Relaxed structures: Ag3Al5

Biaxial strain was applied to Ag3Al5 in the (001) plane. Positive strain is tensile. Indices refer to the conventional cell of the ordered crystal (Cm). On the cubic axes of the simpler crystal in which Al and Ag aren't told apart, (001) is of the type {533}. The atoms and the rest of the lattice relaxed, so that the only stress is the imposed one.

Ag3Al5 (Cm), relaxed in PBEsol:
{"group": "Cm", "cell": {"a": 17.744, "b": 2.929, "c": 5.014, "beta": 95.37}, "sites": [["Ag", "2a", 0.0001, 0, 0.0035], ["Ag", "2a", 0.1322, 0, 0.3832], ["Ag", "2a", 0.4985, 0, 0.5059], ["Al", "2a", 0.1237, 0.5, 0.8759], ["Al", "2a", 0.2517, 0.5, 0.2506], ["Al", "2a", 0.2521, 0, 0.7577], ["Al", "2a", 0.3771, 0.5, 0.6284], ["Al", "2a", 0.3779, 0, 0.132]]}

Ag3Al5 (Cm), relaxed in HSE06:
{"group": "Cm", "cell": {"a": 18.002, "b": 2.897, "c": 5.134, "beta": 95.82}, "sites": [["Ag", "2a", 0.0002, 0, 0.0057], ["Ag", "2a", 0.1323, 0, 0.3801], ["Ag", "2a", 0.4974, 0, 0.5083], ["Al", "2a", 0.1248, 0.5, 0.8714], ["Al", "2a", 0.2529, 0, 0.7561], ["Al", "2a", 0.2529, 0.5, 0.2505], ["Al", "2a", 0.376, 0.5, 0.6319], ["Al", "2a", 0.3769, 0, 0.1332]]}

Ag3Al5 (Cm), -2% biaxial strain in the (001) plane, relaxed in r2SCAN:
{"group": "Cm", "cell": {"a": 17.547, "b": 2.864, "c": 5.112, "beta": 95.63}, "sites": [["Ag", "2a", 0.0003, 0, 0.0041], ["Ag", "2a", 0.1323, 0, 0.382], ["Ag", "2a", 0.4979, 0, 0.5077], ["Al", "2a", 0.1254, 0.5, 0.8744], ["Al", "2a", 0.2524, 0.5, 0.2498], ["Al", "2a", 0.2524, 0, 0.7581], ["Al", "2a", 0.3757, 0.5, 0.6287], ["Al", "2a", 0.377, 0, 0.1325]]}

Ag3Al5 (Cm), -2% biaxial strain in the (001) plane, relaxed in PBEsol:
{"group": "Cm", "cell": {"a": 17.39, "b": 2.871, "c": 5.118, "beta": 95.67}, "sites": [["Ag", "2a", 0.0002, 0, 0.004], ["Ag", "2a", 0.1323, 0, 0.3821], ["Ag", "2a", 0.4983, 0, 0.507], ["Al", "2a", 0.1242, 0.5, 0.8739], ["Al", "2a", 0.2519, 0.5, 0.2501], ["Al", "2a", 0.2522, 0, 0.7585], ["Al", "2a", 0.3766, 0.5, 0.6285], ["Al", "2a", 0.3776, 0, 0.1331]]}

Ag3Al5 (Cm), -2% biaxial strain in the (001) plane, relaxed in HSE06:
{"group": "Cm", "cell": {"a": 17.639, "b": 2.838, "c": 5.262, "beta": 96.26}, "sites": [["Ag", "2a", 0.0003, 0, 0.0058], ["Ag", "2a", 0.1325, 0, 0.3789], ["Ag", "2a", 0.4975, 0, 0.5096], ["Al", "2a", 0.1255, 0.5, 0.8689], ["Al", "2a", 0.2526, 0.5, 0.2497], ["Al", "2a", 0.2527, 0, 0.7584], ["Al", "2a", 0.3756, 0.5, 0.6318], ["Al", "2a", 0.3767, 0, 0.1342]]}

Ag3Al5 (Cm), -1% biaxial strain in the (001) plane, relaxed in r2SCAN:
{"group": "Cm", "cell": {"a": 17.726, "b": 2.893, "c": 5.069, "beta": 95.53}, "sites": [["Ag", "2a", 0.0021, 0.5, 0.4927], ["Ag", "2a", 0.3677, 0.5, 0.6175], ["Ag", "2a", 0.4997, 0.5, 0.996], ["Al", "2a", 0.123, 0.5, 0.8678], ["Al", "2a", 0.1242, 0, 0.3713], ["Al", "2a", 0.2476, 0.5, 0.2425], ["Al", "2a", 0.2477, 0, 0.75], ["Al", "2a", 0.3747, 0, 0.1248]]}

Ag3Al5 (Cm), -1% biaxial strain in the (001) plane, relaxed in PBEsol:
{"group": "Cm", "cell": {"a": 17.567, "b": 2.9, "c": 5.067, "beta": 95.53}, "sites": [["Ag", "2a", 0.0001, 0, 0.0039], ["Ag", "2a", 0.1322, 0, 0.3824], ["Ag", "2a", 0.4984, 0, 0.5066], ["Al", "2a", 0.124, 0.5, 0.8747], ["Al", "2a", 0.2518, 0.5, 0.2501], ["Al", "2a", 0.2522, 0, 0.7577], ["Al", "2a", 0.3769, 0.5, 0.6288], ["Al", "2a", 0.3777, 0, 0.133]]}

Ag3Al5 (Cm), -1% biaxial strain in the (001) plane, relaxed in HSE06:
{"group": "Cm", "cell": {"a": 17.818, "b": 2.867, "c": 5.208, "beta": 96.13}, "sites": [["Ag", "2a", 0.0026, 0.5, 0.4908], ["Ag", "2a", 0.3676, 0.5, 0.6212], ["Ag", "2a", 0.4998, 0.5, 0.994], ["Al", "2a", 0.1234, 0.5, 0.8662], ["Al", "2a", 0.1243, 0, 0.3683], ["Al", "2a", 0.2471, 0, 0.7494], ["Al", "2a", 0.2471, 0.5, 0.2427], ["Al", "2a", 0.3747, 0, 0.1303]]}

Ag3Al5 (Cm), +1% biaxial strain in the (001) plane, relaxed in r2SCAN:
{"group": "Cm", "cell": {"a": 18.084, "b": 2.952, "c": 4.97, "beta": 95.28}, "sites": [["Ag", "2a", 0.0002, 0, 0.0029], ["Ag", "2a", 0.1322, 0, 0.3846], ["Ag", "2a", 0.4979, 0, 0.5055], ["Al", "2a", 0.125, 0.5, 0.8781], ["Al", "2a", 0.2525, 0, 0.7571], ["Al", "2a", 0.2525, 0.5, 0.2506], ["Al", "2a", 0.376, 0.5, 0.6279], ["Al", "2a", 0.377, 0, 0.1305]]}

Ag3Al5 (Cm), +1% biaxial strain in the (001) plane, relaxed in PBEsol:
{"group": "Cm", "cell": {"a": 17.922, "b": 2.959, "c": 4.964, "beta": 95.25}, "sites": [["Ag", "2a", 0.0015, 0.5, 0.4951], ["Ag", "2a", 0.3679, 0.5, 0.6157], ["Ag", "2a", 0.4999, 0.5, 0.9971], ["Al", "2a", 0.1221, 0.5, 0.8692], ["Al", "2a", 0.1229, 0, 0.3721], ["Al", "2a", 0.2477, 0.5, 0.2421], ["Al", "2a", 0.2481, 0, 0.7489], ["Al", "2a", 0.3765, 0, 0.1226]]}

Ag3Al5 (Cm), +1% biaxial strain in the (001) plane, relaxed in HSE06:
{"group": "Cm", "cell": {"a": 18.177, "b": 2.925, "c": 5.074, "beta": 95.55}, "sites": [["Ag", "2a", 0.0004, 0, 0.005], ["Ag", "2a", 0.1321, 0, 0.3819], ["Ag", "2a", 0.4974, 0, 0.5074], ["Al", "2a", 0.1242, 0.5, 0.8731], ["Al", "2a", 0.2528, 0, 0.7557], ["Al", "2a", 0.2528, 0.5, 0.2506], ["Al", "2a", 0.3763, 0.5, 0.6312], ["Al", "2a", 0.3774, 0, 0.1323]]}

Ag3Al5 (Cm), +2% biaxial strain in the (001) plane, relaxed in r2SCAN:
{"group": "Cm", "cell": {"a": 18.263, "b": 2.981, "c": 4.917, "beta": 95.18}, "sites": [["Ag", "2a", 0.0003, 0, 0.0018], ["Ag", "2a", 0.1321, 0, 0.3866], ["Ag", "2a", 0.4978, 0, 0.5038], ["Al", "2a", 0.1248, 0.5, 0.8806], ["Al", "2a", 0.2525, 0, 0.7574], ["Al", "2a", 0.2525, 0.5, 0.251], ["Al", "2a", 0.3761, 0.5, 0.6273], ["Al", "2a", 0.3771, 0, 0.1287]]}

Ag3Al5 (Cm), +2% biaxial strain in the (001) plane, relaxed in PBEsol:
{"group": "Cm", "cell": {"a": 18.1, "b": 2.988, "c": 4.907, "beta": 95.15}, "sites": [["Ag", "2a", 0.0001, 0, 0.002], ["Ag", "2a", 0.1321, 0, 0.386], ["Ag", "2a", 0.4985, 0, 0.5035], ["Al", "2a", 0.1231, 0.5, 0.8795], ["Al", "2a", 0.2519, 0.5, 0.2515], ["Al", "2a", 0.2522, 0, 0.7583], ["Al", "2a", 0.3773, 0.5, 0.6275], ["Al", "2a", 0.378, 0, 0.129]]}

Ag3Al5 (Cm), +2% biaxial strain in the (001) plane, relaxed in HSE06:
{"group": "Cm", "cell": {"a": 18.357, "b": 2.954, "c": 4.971, "beta": 95.0}, "sites": [["Ag", "2a", 0.0008, 0, 0.0027], ["Ag", "2a", 0.132, 0, 0.3861], ["Ag", "2a", 0.4974, 0, 0.5042], ["Al", "2a", 0.1234, 0.5, 0.8776], ["Al", "2a", 0.2524, 0, 0.7571], ["Al", "2a", 0.2527, 0.5, 0.2514], ["Al", "2a", 0.3767, 0.5, 0.6285], ["Al", "2a", 0.378, 0, 0.1296]]}

Ag3Al5 (Cm), +2% biaxial strain in the (001) plane, other dimensions held, relaxed in r2SCAN:
{"group": "Cm", "cell": {"a": 18.263, "b": 2.981, "c": 5.018, "beta": 95.48}, "sites": [["Ag", "2a", 0.0001, 0, 0.0033], ["Ag", "2a", 0.1322, 0, 0.3842], ["Ag", "2a", 0.4978, 0, 0.506], ["Al", "2a", 0.1249, 0.5, 0.8775], ["Al", "2a", 0.2525, 0.5, 0.25], ["Al", "2a", 0.2525, 0, 0.7566], ["Al", "2a", 0.3761, 0.5, 0.6283], ["Al", "2a", 0.3771, 0, 0.1312]]}

Ag3Al5 (Cm), +2% biaxial strain in the (001) plane, other dimensions held, relaxed in PBEsol:
{"group": "Cm", "cell": {"a": 18.1, "b": 2.988, "c": 5.014, "beta": 95.47}, "sites": [["Ag", "2a", 0.1322, 0, 0.384], ["Ag", "2a", 0.4985, 0, 0.5053], ["Ag", "2a", 0.5, 0.5, 0.0033], ["Al", "2a", 0.1231, 0.5, 0.8767], ["Al", "2a", 0.2518, 0.5, 0.2506], ["Al", "2a", 0.2523, 0, 0.7575], ["Al", "2a", 0.3774, 0.5, 0.6283], ["Al", "2a", 0.3781, 0, 0.1315]]}

Ag3Al5 (Cm), +2% biaxial strain in the (001) plane, other dimensions held, relaxed in HSE06:
{"group": "Cm", "cell": {"a": 18.357, "b": 2.954, "c": 5.138, "beta": 95.92}, "sites": [["Ag", "2a", 0.0001, 0, 0.0058], ["Ag", "2a", 0.1322, 0, 0.3812], ["Ag", "2a", 0.4973, 0, 0.5084], ["Al", "2a", 0.1242, 0.5, 0.8718], ["Al", "2a", 0.2528, 0.5, 0.2499], ["Al", "2a", 0.253, 0, 0.7548], ["Al", "2a", 0.3764, 0.5, 0.6319], ["Al", "2a", 0.3773, 0, 0.1334]]}
